Relaxed structures: ScSb3Se4Te2

In ScSb3Se4Te2, every Sb atom was replaced by As, In or Bi. Each began in the structure of ScSb3Se4Te2, and the atoms and the lattice relaxed within its symmetry.

ScSb3Se4Te2 (Cm), relaxed in rev-vdW-DF2 (VASP):
{"group": "Cm", "cell": {"a": 19.63, "b": 4.063, "c": 7.215, "beta": 96.44}, "sites": [["Sb", "2a", 0.1097, 0.5, 0.1979], ["Sb", "2a", 0.4069, 0.5, 0.3019], ["Sb", "2a", 0.418, 0, 0.7977], ["Sc", "2a", 0.0902, 0, 0.7057], ["Se", "2a", 0.0088, 0, 0.9825], ["Se", "2a", 0.0131, 0.5, 0.5267], ["Se", "2a", 0.333, 0, 0.1158], ["Se", "2a", 0.3345, 0.5, 0.6048], ["Te", "2a", 0.1845, 0.5, 0.8792], ["Te", "2a", 0.1884, 0, 0.4169]]}

ScAs3Se4Te2 (Cm), relaxed in rev-vdW-DF2 (VASP):
{"group": "Cm", "cell": {"a": 19.404, "b": 3.877, "c": 6.856, "beta": 96.83}, "sites": [["As", "2a", 0.1138, 0.5, 0.1946], ["As", "2a", 0.402, 0.5, 0.3009], ["As", "2a", 0.4251, 0, 0.7936], ["Sc", "2a", 0.0851, 0, 0.7075], ["Se", "2a", 0.0059, 0, 0.9948], ["Se", "2a", 0.0066, 0.5, 0.5149], ["Se", "2a", 0.3359, 0, 0.1147], ["Se", "2a", 0.3412, 0.5, 0.6107], ["Te", "2a", 0.1853, 0.5, 0.8863], ["Te", "2a", 0.1863, 0, 0.411]]}

ScIn3Se4Te2 (Cm), relaxed in rev-vdW-DF2 (VASP):
{"group": "Cm", "cell": {"a": 19.735, "b": 4.141, "c": 7.232, "beta": 96.03}, "sites": [["In", "2a", 0.1192, 0.5, 0.7535], ["In", "2a", 0.3928, 0, 0.3149], ["In", "2a", 0.3958, 0.5, 0.8213], ["Sc", "2a", 0.0909, 0, 0.2217], ["Se", "2a", 0.0234, 0.5, 0.3705], ["Se", "2a", 0.0277, 0, 0.8643], ["Se", "2a", 0.3332, 0, 0.9658], ["Se", "2a", 0.3351, 0.5, 0.4719], ["Te", "2a", 0.1841, 0, 0.5661], ["Te", "2a", 0.1854, 0.5, 0.1208]]}

ScBi3Se4Te2 (Cm), relaxed in rev-vdW-DF2 (VASP):
{"group": "Cm", "cell": {"a": 19.77, "b": 4.149, "c": 7.327, "beta": 96.45}, "sites": [["Bi", "2a", 0.1098, 0.5, 0.1993], ["Bi", "2a", 0.4098, 0.5, 0.3031], ["Bi", "2a", 0.4134, 0, 0.8006], ["Sc", "2a", 0.0919, 0, 0.7047], ["Se", "2a", 0.0099, 0, 0.9809], ["Se", "2a", 0.0149, 0.5, 0.5269], ["Se", "2a", 0.3321, 0.5, 0.6044], ["Se", "2a", 0.3325, 0, 0.1158], ["Te", "2a", 0.1838, 0.5, 0.8711], ["Te", "2a", 0.1893, 0, 0.4223]]}

ScIn3Se4Te2 (Cm), held on the lattice of ScSb3Se4Te2, relaxed in rev-vdW-DF2 (VASP):
{"group": "Cm", "cell": {"a": 19.628, "b": 4.063, "c": 7.217, "beta": 96.44}, "sites": [["In", "2a", 0.1132, 0.5, 0.1885], ["In", "2a", 0.4011, 0, 0.7617], ["In", "2a", 0.4127, 0.5, 0.2761], ["Sc", "2a", 0.0902, 0, 0.7299], ["Se", "2a", 0.0078, 0.5, 0.5636], ["Se", "2a", 0.0164, 0, 0.0479], ["Se", "2a", 0.3372, 0.5, 0.5704], ["Se", "2a", 0.3469, 0, 0.086], ["Te", "2a", 0.1748, 0, 0.4292], ["Te", "2a", 0.187, 0.5, 0.8758]]}
